Trigonal SrPb2Te3 from first principles

SrPb2Te3 was derived from SrSn2Te3 (P-3m1) by replacing Sn by Pb.

HSE06: hybrid DFT (our DFT code), gave the structure
r2SCAN: meta-GGA DFT (our DFT code), relaxed for itself
rVV10+SOC: plane-wave DFT (our DFT code), relaxed for itself
PET-OMat-S: machine-learned potential, relaxed for itself

Computing times, on virtual CPUs of a shared AMD EPYC server
Method | k-points | One run
HSE06 (our DFT code) | 6×6×2 | 58 s on 2 CPUs
r2SCAN (our DFT code) | 6×6×2 | 31 s on 1 CPU
rVV10+SOC (our DFT code) | 6×6×2 | 34 s on 1 CPU
r2SCAN+rVV10 (our DFT code) | 6×6×2 | 20 s on 1 CPU
OFR2 (VASP) | 6×6×2 | not given
HSE12 (our DFT code) | 5×5×2 | 61 s on 2 CPUs
PET-OMat-S | n/a | under 1 s on 1 CPU
One run is the wall time to compute the 6-atom cell from scratch, at fixed geometry with those k-points, plus any analysis of its bands, orbitals and charges, which differs between methods. Semilocal runs correct the energies, forces and stresses of HSE12 (our DFT code) for a coarse k-mesh, and a single run's time leaves them out.

The crystal is trigonal (P-3m1). Its primitive cell in POSCAR format:
SrPb2Te3
1.0
4.6553 0 0
-2.3276 4.0316 0
0 0 11.4313
Sr Pb Te
1 2 3
Direct
0 0 0
0.3333 0.6667 0.3368
0.6667 0.3333 0.6632
0 0 0.5
0.3333 0.6667 0.8278
0.6667 0.3333 0.1722

Sr has 6 Te at 3.33 Å.

Property | HSE06 | r2SCAN | rVV10+SOC | PET-OMat-S
Band gap (eV) | 1.71 | 1.57 | 0.39 | n/a
Formation energy (eV/atom) | −0.947 | −1.004 | −0.777 | −0.846
Volume per atom (Å³) | 35.76 | 36.00 | 36.71 | 36.46
Bulk modulus (GPa) | 39 | 39 | 37 | 37
Harmonic-mean electron mass (m_e) | 0.191 | 0.204 | 0.079 | n/a
Harmonic-mean hole mass (m_e) | 0.26 | 0.27 | 0.11 | n/a
Shear modulus (GPa) | 23 | 24 | 21 | 20
Debye temperature from elasticity (K) | 186 | 186 | 176 | 172
Highest TO phonon at Γ (cm⁻¹) | n/a | n/a | 130 | 132

In HSE06 the gap is direct.

At 0 K, PBEsol in the program GPAW finds no imaginary vibration at the zone centre.